YNi2B2Ge (I4/mmm)

This crystal was derived from YNi2B2C (I4/mmm) by replacing C by Ge.

How was it computed?
The geometry is from PBEsol (VASP, 520 eV cutoff) under symmetry constraints. Values from the machine-learned potential PET-OMat-S follow a separate relaxation.

Computing times, on virtual CPUs of a shared server
Method | k-points | One run
PBEsol (VASP) | 12×12×12 | not given
rSCAN (GPAW) | 12×12×12 | 12 min on 4 CPUs
PET-OMat-S | n/a | under 1 s on 1 CPU
One run is the wall time to compute the 6-atom cell from scratch, at fixed geometry with those k-points, plus any analysis of its bands, orbitals and charges, which differs between methods.

A machine-learned potential finds that this structure, once disturbed, distorts and gains at least 227 meV per atom. The properties listed below are for a state with no moment on Ni. The plasma energy is the unscreened one, from the bands' slopes on the Fermi surface, which was sampled on a fine grid of its own, and not on the k-mesh. It is not the plasmon's energy, which is shifted by transitions between bands. Among metals that have been measured, Drude fits to optical data mostly come within 10% of such values for simple and noble metals. They are up to about 40% lower for transition metals and their compounds, and lower still for strongly correlated ones. The mean over directions is a root mean square. The product ρλ of resistivity and mean free path follows from the Fermi surface alone, which was sampled on a fine grid of its own, and not on the k-mesh. It assumes one mean free path λ for all electrons, and gives neither ρ nor λ by itself. The smaller it is, the less resistivity a thin film's or wire's surfaces add. As a guide to real films it is rough: among metals that have been measured, fits to resistivity against thickness match it for some, and are larger for most, at times tenfold. The mean over directions is a harmonic one.

What does the calculation predict?
Property | Method and value
Formation energy (eV/atom) | PBEsol gives −0.197, PET-OMat-S gives −0.147
Volume per atom (Å³) | PBEsol gives 12.89, PET-OMat-S gives 13.35
Drude plasma energy (mean over directions), in eV | PBEsol gives 4.80
Resistivity times mean free path, ρλ (mean over directions), in 10⁻¹⁶ Ω m² | PBEsol gives 12.9

It has no band gap in PBEsol.

What is known of its stability?
At 0 K, PET-OMat-S finds it unstable, with imaginary vibration at the zone centre (down to 93i cm⁻¹).

Where are the atoms?
The crystal is tetragonal (I4/mmm). Its primitive cell in POSCAR format:
YNi2B2Ge
1.0
-3.9377 0 0
0 3.9377 0
1.9689 -1.9689 -4.9895
B Ge Ni Y
2 1 2 1
Direct
0.7948 0.7948 0.5897
0.2052 0.2052 0.4103
0 0 0
0.75 0.25 0.5
0.25 0.75 0.5
0.5 0.5 0